Relaxed structures: ScTe

The amount of Sn in ScTe was varied, by putting it in place of one Sc atom in cells of 32 and 8 atoms. In each cell the atoms and the lattice relaxed.

ScTe (P63/mmc), relaxed in r2SCAN+SOC (our DFT code):
{"group": "P6_3/mmc", "cell": {"a": 4.131, "c": 13.748}, "sites": [["Sc", "4f", "1/3", "2/3", 0.6196], ["Te", "2a", 0, 0, 0], ["Te", "2c", "1/3", "2/3", 0.25]]}

Sn substituting for Sc in ScTe (P63/mmc), 6.25% Sn, relaxed in r2SCAN (our DFT code):
{"group": "P3m1", "cell": {"a": 8.299, "c": 13.894}, "sites": [["Sc", "1a", 0, 0, 0.8825], ["Sc", "1c", "2/3", "1/3", 0.1179], ["Sc", "1c", "2/3", "1/3", 0.3732], ["Sc", "3d", 0.1642, 0.3284, 0.1191], ["Sc", "3d", 0.1743, 0.3487, 0.3768], ["Sc", "3d", 0.5, 0.0001, 0.8845], ["Sc", "3d", 0.5054, 0.0108, 0.6157], ["Sn", "1a", 0, 0, 0.6437], ["Te", "1a", 0, 0, 0.2508], ["Te", "1b", "1/3", "2/3", 0.0042], ["Te", "1b", "1/3", "2/3", 0.5053], ["Te", "1c", "2/3", "1/3", 0.7511], ["Te", "3d", 0.0001, 0.5001, 0.2466], ["Te", "3d", 0.1758, 0.3516, 0.7551], ["Te", "3d", 0.3321, 0.1661, 0.4922], ["Te", "3d", 0.3328, 0.1664, 0.0005]]}

Sn substituting for Sc in ScTe (P63/mmc), 6.25% Sn, relaxed in PBEsol (our DFT code):
{"group": "P3m1", "cell": {"a": 8.156, "c": 13.78}, "sites": [["Sc", "1a", 0, 0, 0.8826], ["Sc", "1c", "2/3", "1/3", 0.1169], ["Sc", "1c", "2/3", "1/3", 0.3748], ["Sc", "3d", 0.0049, 0.5025, 0.8853], ["Sc", "3d", 0.1617, 0.3235, 0.1188], ["Sc", "3d", 0.177, 0.354, 0.3772], ["Sc", "3d", 0.5089, 0.0179, 0.6152], ["Sn", "1a", 0, 0, 0.641], ["Te", "1a", 0, 0, 0.2534], ["Te", "1b", "1/3", "2/3", 0.0078], ["Te", "1b", "1/3", "2/3", 0.5097], ["Te", "1c", "2/3", "1/3", 0.754], ["Te", "3d", 0.1763, 0.3526, 0.754], ["Te", "3d", 0.3282, 0.1641, 0.4911], ["Te", "3d", 0.3336, 0.1668, 0.9993], ["Te", "3d", 0.5004, 0.0008, 0.2458]]}

Sn substituting for Sc in ScTe (P63/mmc), 6.25% Sn, relaxed in r2SCAN+SOC (our DFT code):
{"group": "P3m1", "cell": {"a": 8.3, "c": 13.894}, "sites": [["Sc", "1a", 0, 0, 0.8822], ["Sc", "1c", "2/3", "1/3", 0.1178], ["Sc", "1c", "2/3", "1/3", 0.3732], ["Sc", "3d", 0.1644, 0.3287, 0.1191], ["Sc", "3d", 0.1742, 0.3484, 0.3768], ["Sc", "3d", 0.5001, 0.0003, 0.8846], ["Sc", "3d", 0.5054, 0.0108, 0.6156], ["Sn", "1a", 0, 0, 0.6444], ["Te", "1a", 0, 0, 0.2507], ["Te", "1b", "1/3", "2/3", 0.0041], ["Te", "1b", "1/3", "2/3", 0.5051], ["Te", "1c", "2/3", "1/3", 0.7511], ["Te", "3d", 0.0001, 0.5, 0.2466], ["Te", "3d", 0.1761, 0.3522, 0.7552], ["Te", "3d", 0.332, 0.166, 0.4922], ["Te", "3d", 0.3326, 0.1663, 0.0005]]}

Sn substituting for Sc in ScTe (P63/mmc), 6.25% Sn, relaxed in HSE06 (our DFT code):
{"group": "P3m1", "cell": {"a": 8.228, "c": 13.907}, "sites": [["Sc", "1a", 0, 0, 0.8843], ["Sc", "1c", "2/3", "1/3", 0.1196], ["Sc", "1c", "2/3", "1/3", 0.3713], ["Sc", "3d", 0.016, 0.508, 0.8847], ["Sc", "3d", 0.1572, 0.3145, 0.119], ["Sc", "3d", 0.1821, 0.3642, 0.3779], ["Sc", "3d", 0.512, 0.0239, 0.6157], ["Sn", "1a", 0, 0, 0.6391], ["Te", "1a", 0, 0, 0.2563], ["Te", "1b", "1/3", "2/3", 0.0144], ["Te", "1b", "1/3", "2/3", 0.516], ["Te", "1c", "2/3", "1/3", 0.7565], ["Te", "3d", 0.0012, 0.5006, 0.2446], ["Te", "3d", 0.1745, 0.3489, 0.7535], ["Te", "3d", 0.3308, 0.1654, 0.4881], ["Te", "3d", 0.3377, 0.1689, 0.9974]]}

Sn substituting for Sc in ScTe (P63/mmc), 6.25% Sn, relaxed in HISS (our DFT code):
{"group": "P3m1", "cell": {"a": 8.232, "c": 13.887}, "sites": [["Sc", "1a", 0, 0, 0.883], ["Sc", "1c", "2/3", "1/3", 0.1213], ["Sc", "1c", "2/3", "1/3", 0.3688], ["Sc", "3d", 0.0179, 0.509, 0.884], ["Sc", "3d", 0.1571, 0.3142, 0.1198], ["Sc", "3d", 0.1835, 0.367, 0.3781], ["Sc", "3d", 0.5119, 0.0239, 0.6163], ["Sn", "1a", 0, 0, 0.6404], ["Te", "1a", 0, 0, 0.2564], ["Te", "1b", "1/3", "2/3", 0.0149], ["Te", "1b", "1/3", "2/3", 0.5173], ["Te", "1c", "2/3", "1/3", 0.7565], ["Te", "3d", 0.0022, 0.5011, 0.2443], ["Te", "3d", 0.1743, 0.3486, 0.7535], ["Te", "3d", 0.3328, 0.1664, 0.4872], ["Te", "3d", 0.338, 0.169, 0.9973]]}

Sn substituting for Sc in ScTe (P63/mmc), 6.25% Sn, relaxed in LDA (CP2K):
{"group": "P3m1", "cell": {"a": 8.11, "c": 13.614}, "sites": [["Sc", "1a", 0, 0, 0.8831], ["Sc", "1c", "2/3", "1/3", 0.1161], ["Sc", "1c", "2/3", "1/3", 0.3751], ["Sc", "3d", 0.1664, 0.3327, 0.1182], ["Sc", "3d", 0.1726, 0.3451, 0.3768], ["Sc", "3d", 0.5029, 0.0059, 0.8855], ["Sc", "3d", 0.5038, 0.0076, 0.615], ["Sn", "1a", 0, 0, 0.6443], ["Te", "1a", 0, 0, 0.2495], ["Te", "1b", "1/3", "2/3", 0.0009], ["Te", "1b", "1/3", "2/3", 0.5028], ["Te", "1c", "2/3", "1/3", 0.7499], ["Te", "3d", 0.1768, 0.3536, 0.7557], ["Te", "3d", 0.3301, 0.165, 0.4934], ["Te", "3d", 0.3312, 0.1656, 0.0015], ["Te", "3d", 0.5005, 0.0009, 0.2468]]}

Sn substituting for Sc in ScTe (P63/mmc), 25% Sn, relaxed in r2SCAN (our DFT code):
8
Lattice="4.0933 0 0 -2.0466 3.5449 0 0 0 15.6397" pbc="T T T"
Te 0 0 0.16
Sc 2.047 1.182 1.907
Te 0 2.363 3.648
Sc 2.047 1.182 5.495
Te 0 0 7.105
Sn 0 2.363 10.07
Te 2.047 1.182 12.333
Sc 0 2.363 14.021

Sn substituting for Sc in ScTe (P63/mmc), 25% Sn, relaxed in PBEsol (our DFT code):
8
Lattice="4.0516 0 0 -2.0258 3.5088 0 0 0 14.7847" pbc="T T T"
Te 0 0 0.112
Sc 2.026 1.17 1.785
Te 0 2.339 3.535
Sc 2.026 1.17 5.287
Te 0 0 6.999
Sn 0 2.339 9.354
Te 2.026 1.17 11.471
Sc 0 2.339 13.203

Sn substituting for Sc in ScTe (P63/mmc), 25% Sn, relaxed in LDA (GPAW):
8
Lattice="4.0155 0 0 -2.0078 3.4776 0 0 0 14.5301" pbc="T T T"
Te 0 0 0.105
Sc 2.008 1.159 1.736
Te 0 2.318 3.474
Sc 2.008 1.159 5.203
Te 0 0 6.899
Sn 0 2.318 9.191
Te 2.008 1.159 11.261
Sc 0 2.318 12.986

Sn substituting for Sc in ScTe (P63/mmc), 25% Sn, relaxed in r2SCAN+SOC (our DFT code):
8
Lattice="4.0923 0 0 -2.0461 3.544 0 0 0 15.6802" pbc="T T T"
Te 0 0 0.163
Sc 2.046 1.181 1.911
Te 0 2.363 3.653
Sc 2.046 1.181 5.502
Te 0 0 7.111
Sn 0 2.363 10.099
Te 2.046 1.181 12.378
Sc 0 2.363 14.063

Sn substituting for Sc in ScTe (P63/mmc), 25% Sn, relaxed in HSE06 (our DFT code):
8
Lattice="4.0494 0 0 -2.0247 3.5069 0 0 0 15.861" pbc="T T T"
Te 0 0 0.184
Sc 2.025 1.169 1.943
Te 0 2.338 3.689
Sc 2.025 1.169 5.543
Te 0 0 7.16
Sn 0 2.338 10.169
Te 2.025 1.169 12.574
Sc 0 2.338 14.251

Sn substituting for Sc in ScTe (P63/mmc), 25% Sn, relaxed in HISS (our DFT code):
8
Lattice="4.0492 0 0 -2.0246 3.5067 0 0 0 16.039" pbc="T T T"
Te 0 0 0.215
Sc 2.025 1.169 1.979
Te 0 2.338 3.714
Sc 2.025 1.169 5.572
Te 0 0 7.173
Sn 0 2.338 10.241
Te 2.025 1.169 12.798
Sc 0 2.338 14.445
